Relaxed structures: Ti2MoAl

One point defect at a time was put into Ti2MoAl: Mo-on-Al antisite; Al-on-Mo antisite. The perfect cell has 32 atoms. Its lattice was held, and the atoms relaxed.

Ti2MoAl (Fm-3m), relaxed in PBEsol (VASP):
{"group": "Fm-3m", "cell": {"a": 6.287}, "sites": [["Al", "4b", 0, 0, 0.5], ["Mo", "4a", 0, 0, 0], ["Ti", "8c", 0.25, 0.25, 0.25]]}

A neutral Mo-on-Al antisite in Ti2MoAl (Fm-3m), 32-atom cell, relaxed in PBEsol (VASP):
{"group": "Fm-3m", "cell": {"a": 12.573}, "sites": [["Al", "4a", 0, 0, 0], ["Al", "24d", 0, 0.25, 0.25], ["Mo", "4b", 0, 0, 0.5], ["Mo", "8c", 0.25, 0.25, 0.25], ["Mo", "24e", 0, 0, 0.2443], ["Ti", "32f", 0.1211, 0.1211, 0.3789], ["Ti", "32f", 0.1257, 0.1257, 0.1257]]}

A neutral Al-on-Mo antisite in Ti2MoAl (Fm-3m), 32-atom cell, relaxed in PBEsol (VASP):
{"group": "Fm-3m", "cell": {"a": 12.573}, "sites": [["Al", "4a", 0, 0, 0], ["Al", "8c", 0.25, 0.25, 0.25], ["Al", "24e", 0, 0, 0.253], ["Mo", "4b", 0, 0, 0.5], ["Mo", "24d", 0, 0.25, 0.25], ["Ti", "32f", 0.1253, 0.1253, 0.3747], ["Ti", "32f", 0.1262, 0.1262, 0.1262]]}
